Relaxed structures: Ca3Mg

A uniaxial stress strained Ca3Mg along [001]. Positive strain is tensile. The atoms and the rest of the lattice relaxed, so that the only stress is the imposed one.

Ca3Mg (Cmcm), relaxed in r2SCAN (VASP):
{"group": "Cmcm", "cell": {"a": 4.037, "b": 14.277, "c": 10.621}, "sites": [["Ca", "4c", 0, 0.0461, 0.75], ["Ca", "8f", 0, 0.3649, 0.5479], ["Mg", "4c", 0, 0.2576, 0.25]]}

Ca3Mg (Cmcm), -0.75% uniaxial strain along [001], relaxed in r2SCAN (VASP):
{"group": "Cmcm", "cell": {"a": 4.041, "b": 14.349, "c": 10.54}, "sites": [["Ca", "4c", 0, 0.0462, 0.75], ["Ca", "8f", 0, 0.3649, 0.5488], ["Mg", "4c", 0, 0.2586, 0.25]]}

Ca3Mg (Cmcm), -0.75% uniaxial strain along [001], relaxed in PBEsol (VASP):
{"group": "Cmcm", "cell": {"a": 3.896, "b": 13.968, "c": 10.669}, "sites": [["Ca", "4c", 0, 0.0418, 0.75], ["Ca", "8f", 0, 0.3657, 0.5422], ["Mg", "4c", 0, 0.2548, 0.25]]}

Ca3Mg (Cmcm), +0.75% uniaxial strain along [001], relaxed in r2SCAN (VASP):
{"group": "Cmcm", "cell": {"a": 4.032, "b": 14.209, "c": 10.699}, "sites": [["Ca", "4c", 0, 0.0459, 0.75], ["Ca", "8f", 0, 0.3649, 0.5469], ["Mg", "4c", 0, 0.2566, 0.25]]}

Ca3Mg (Cmcm), +0.75% uniaxial strain along [001], relaxed in PBEsol (VASP):
{"group": "Cmcm", "cell": {"a": 3.873, "b": 13.832, "c": 10.83}, "sites": [["Ca", "4c", 0, 0.0411, 0.75], ["Ca", "8f", 0, 0.3657, 0.5398], ["Mg", "4c", 0, 0.2524, 0.25]]}

Ca3Mg (Cmcm), +1.5% uniaxial strain along [001], relaxed in r2SCAN (VASP):
{"group": "Cmcm", "cell": {"a": 4.023, "b": 14.141, "c": 10.779}, "sites": [["Ca", "4c", 0, 0.0457, 0.75], ["Ca", "8f", 0, 0.3649, 0.5459], ["Mg", "4c", 0, 0.2555, 0.25]]}

Ca3Mg (Cmcm), +1.5% uniaxial strain along [001], relaxed in PBEsol (VASP):
{"group": "Cmcm", "cell": {"a": 3.863, "b": 13.765, "c": 10.91}, "sites": [["Ca", "4c", 0, 0.0409, 0.75], ["Ca", "8f", 0, 0.3657, 0.5387], ["Mg", "4c", 0, 0.2511, 0.25]]}

Ca3Mg (Cmcm), +1.5% uniaxial strain along [001], other dimensions held, relaxed in r2SCAN (VASP):
{"group": "Cmcm", "cell": {"a": 4.038, "b": 14.276, "c": 10.779}, "sites": [["Ca", "4c", 0, 0.046, 0.75], ["Ca", "8f", 0, 0.3648, 0.5466], ["Mg", "4c", 0, 0.2565, 0.25]]}

Ca3Mg (Cmcm), +1.5% uniaxial strain along [001], other dimensions held, relaxed in PBEsol (VASP):
{"group": "Cmcm", "cell": {"a": 3.884, "b": 13.9, "c": 10.91}, "sites": [["Ca", "4c", 0, 0.0413, 0.75], ["Ca", "8f", 0, 0.3656, 0.5396], ["Mg", "4c", 0, 0.2522, 0.25]]}
